Relaxed structures: Al5P3As2

The outermost plane of As on both faces of a (010) film of Al5P3As2 was replaced by N or Sb. The film has 40 atoms in its cell. They relaxed, at the in-plane lattice that an earlier step gave it.

A (010) film of Al5P3As2, about 8 Å thick ({110} on the underlying cubic axes), relaxed in PBEsol:
40
Lattice="11.784 0.0015 0 -2.6216 9.2636 0 0 0 18.8872" pbc="T T F"
As 10.464 0.477 6.206
As 6.587 6.011 6.212
P 5.295 2.274 6.342
P -0.057 4.209 6.335
P 1.311 7.866 6.334
Al 3.596 0.814 6.982
Al 10.064 2.73 7.026
Al 4.878 4.474 6.98
Al -0.382 6.412 7.027
Al 6.108 8.254 7.014
Al 1.093 3.777 8.338
Al 7.762 5.592 8.331
Al 9.01 9.255 8.313
Al 6.429 1.906 8.374
Al 2.473 7.514 8.351
As 1.83 1.433 8.503
P 8.376 3.295 8.539
As 3.129 5.142 8.509
P 9.7 6.979 8.52
P 4.431 8.868 8.531
P 1.173 7.926 10.348
As 10.332 0.511 10.378
P 5.119 2.347 10.368
P -0.15 4.236 10.356
As 6.412 6.065 10.384
Al 9.676 2.882 10.537
Al -0.773 6.537 10.514
Al 5.674 8.41 10.549
Al 3.181 0.96 10.557
Al 4.429 4.622 10.574
Al 6.821 1.781 11.86
Al 1.526 3.622 11.873
Al 8.177 5.446 11.905
Al 2.861 7.361 11.861
Al -2.325 9.105 11.908
P -1.907 6.905 12.545
P 8.514 3.235 12.553
P 4.524 8.842 12.553
As 2.006 1.379 12.675
As 3.261 5.109 12.681

A (010) film of Al5P3As2, about 8 Å thick ({110} on the underlying cubic axes), relaxed in r2SCAN:
40
Lattice="11.784 0.0015 0 -2.6216 9.2636 0 0 0 18.8872" pbc="T T F"
As 10.459 0.48 6.219
As 6.579 6.012 6.224
P -0.059 4.211 6.349
P 1.304 7.869 6.347
P 5.285 2.278 6.353
Al 3.58 0.819 6.942
Al 4.859 4.48 6.938
Al 10.049 2.737 6.984
Al -0.398 6.416 6.988
Al 6.092 8.26 6.969
Al 1.108 3.773 8.342
Al 7.77 5.589 8.333
Al 9.022 9.256 8.317
Al 6.438 1.902 8.373
Al 2.483 7.507 8.352
As 1.843 1.429 8.49
P 8.388 3.29 8.525
As 3.142 5.138 8.496
P 9.71 6.977 8.507
P 4.443 8.862 8.518
As 10.344 0.507 10.391
P 5.129 2.345 10.38
P -0.138 4.23 10.37
As 6.424 6.062 10.397
P 1.185 7.922 10.362
Al 9.686 2.876 10.535
Al -0.765 6.533 10.514
Al 5.689 8.405 10.545
Al 3.188 0.957 10.554
Al 4.441 4.623 10.57
Al 6.805 1.785 11.9
Al 1.511 3.627 11.918
Al 8.161 5.451 11.945
Al 2.847 7.368 11.903
Al -2.343 9.111 11.95
P 8.507 3.238 12.54
P -1.918 6.909 12.534
P 4.522 8.843 12.538
As 1.998 1.379 12.663
As 3.257 5.111 12.668

A (010) film of Al5P3As2, about 8 Å thick ({110} on the underlying cubic axes), with N for the outermost As, relaxed in PBEsol:
40
Lattice="11.784 0.0015 0 -2.6216 9.2636 0 0 0 19.5027" pbc="T T F"
P 5.376 2.556 6.747
P -0.182 3.928 6.697
P 1.318 7.863 6.676
Al 3.671 0.923 7.197
Al -0.388 6.255 7.287
Al 5.172 4.916 7.402
N 10.155 0.34 7.473
Al 10.029 2.202 7.506
N 6.419 6.293 7.457
Al 6.34 8.165 7.594
Al 1.124 3.734 8.625
Al 7.71 5.641 8.644
Al 8.94 9.236 8.647
As 1.835 1.372 8.694
As 3.161 5.2 8.703
P 9.677 6.962 8.735
Al 2.471 7.568 8.711
Al 6.435 1.938 8.75
P 8.366 3.305 8.775
P 4.468 8.889 8.827
P -0.113 4.256 10.675
P 1.164 7.936 10.727
As 10.364 0.569 10.8
P 5.096 2.329 10.767
Al 9.674 2.937 10.792
As 6.416 6.005 10.809
Al -0.768 6.569 10.752
Al 3.129 1.008 10.859
Al 4.358 4.603 10.855
Al 5.705 8.367 10.877
Al 1.759 3.532 11.908
N 1.838 1.66 12.046
N 2.953 4.971 12.03
Al 2.826 6.833 11.997
Al 0.591 0.283 12.101
Al 6.815 1.624 12.216
Al 8.252 5.555 12.306
P 8.521 3.232 12.827
P -1.827 7.187 12.755
P 4.399 8.56 12.805

A (010) film of Al5P3As2, about 8 Å thick ({110} on the underlying cubic axes), with N for the outermost As, relaxed in r2SCAN:
40
Lattice="11.784 0.0015 0 -2.6216 9.2636 0 0 0 19.5027" pbc="T T F"
P -0.197 3.94 6.694
P 1.303 7.869 6.674
P 5.369 2.553 6.756
Al 3.656 0.927 7.163
Al -0.413 6.268 7.245
Al 5.173 4.921 7.376
N 10.155 0.344 7.473
Al 10.014 2.203 7.472
N 6.422 6.289 7.463
Al 6.341 8.165 7.581
Al 1.135 3.733 8.601
Al 7.713 5.64 8.648
Al 8.941 9.242 8.639
As 1.84 1.376 8.676
Al 6.448 1.93 8.746
As 3.176 5.192 8.691
P 9.681 6.964 8.729
Al 2.484 7.554 8.693
P 8.379 3.296 8.784
P 4.48 8.879 8.831
P -0.101 4.246 10.672
P 1.176 7.927 10.719
As 10.379 0.561 10.812
P 5.1 2.331 10.774
Al 9.687 2.923 10.81
As 6.422 6.008 10.826
Al -0.755 6.561 10.756
Al 3.131 1.008 10.855
Al 4.36 4.609 10.864
Al 5.716 8.366 10.902
Al 1.76 3.532 11.922
N 1.841 1.657 12.04
N 2.952 4.975 12.029
Al 2.811 6.834 12.03
Al 0.591 0.288 12.126
Al 6.789 1.637 12.258
Al 8.237 5.559 12.34
P -1.834 7.184 12.747
P 8.506 3.238 12.828
P 4.384 8.573 12.809

A (010) film of Al5P3As2, about 8 Å thick ({110} on the underlying cubic axes), with Sb for the outermost As, relaxed in PBEsol:
40
Lattice="11.784 0.0015 0 -2.6216 9.2636 0 0 0 19.5027" pbc="T T F"
Sb 10.535 0.526 6.234
Sb 6.616 5.929 6.243
P 5.272 2.198 6.637
P -0.015 4.279 6.649
P 1.317 7.869 6.634
Al 6.023 8.284 7.213
Al 3.582 0.78 7.333
Al 10.061 2.864 7.296
Al 4.795 4.368 7.265
Al -0.364 6.45 7.363
Al 7.776 5.588 8.629
Al 2.48 7.503 8.647
Al 9.022 9.249 8.61
Al 6.433 1.9 8.662
Al 1.091 3.785 8.664
As 1.823 1.44 8.846
As 3.128 5.132 8.846
P 4.43 8.864 8.83
P 8.384 3.294 8.863
P 9.71 6.981 8.852
P 1.181 7.925 10.64
As 10.331 0.501 10.657
P 5.129 2.348 10.651
P -0.151 4.231 10.673
As 6.405 6.073 10.656
Al -0.77 6.531 10.841
Al 5.672 8.418 10.839
Al 3.195 0.956 10.873
Al 9.683 2.872 10.856
Al 4.441 4.617 10.893
Al 6.839 1.819 12.14
Al 8.163 5.413 12.169
Al 2.859 7.495 12.206
Al -2.408 8.999 12.238
Al 1.441 3.651 12.289
P 8.519 3.238 12.869
P -1.931 6.829 12.866
P 4.567 8.911 12.854
Sb 2.034 1.297 13.26
Sb 3.332 5.157 13.269

A (010) film of Al5P3As2, about 8 Å thick ({110} on the underlying cubic axes), with Sb for the outermost As, relaxed in r2SCAN:
40
Lattice="11.784 0.0015 0 -2.6216 9.2636 0 0 0 19.5027" pbc="T T F"
Sb 10.537 0.527 6.231
Sb 6.606 5.928 6.236
P 5.259 2.203 6.65
P -0.01 4.277 6.67
P 1.312 7.871 6.651
Al 4.769 4.375 7.219
Al 6 8.292 7.157
Al 3.563 0.786 7.295
Al 10.049 2.87 7.251
Al -0.378 6.452 7.324
Al 7.784 5.584 8.627
Al 9.036 9.251 8.615
Al 6.438 1.896 8.664
Al 1.106 3.781 8.678
Al 2.489 7.498 8.655
As 1.838 1.436 8.839
P 8.396 3.289 8.842
As 3.14 5.129 8.837
P 9.72 6.979 8.835
P 4.443 8.859 8.81
As 10.343 0.498 10.665
P 5.138 2.346 10.668
P -0.138 4.226 10.693
As 6.419 6.069 10.663
P 1.193 7.92 10.66
Al 9.691 2.867 10.848
Al -0.765 6.527 10.839
Al 5.688 8.414 10.824
Al 3.202 0.952 10.876
Al 4.455 4.618 10.888
Al 6.825 1.821 12.179
Al 8.145 5.419 12.208
Al 1.419 3.66 12.346
Al 2.846 7.501 12.252
Al -2.434 9.006 12.283
P 4.571 8.91 12.833
P 8.515 3.24 12.852
P 9.84 6.835 12.853
Sb 2.025 1.295 13.266
Sb 3.335 5.158 13.272
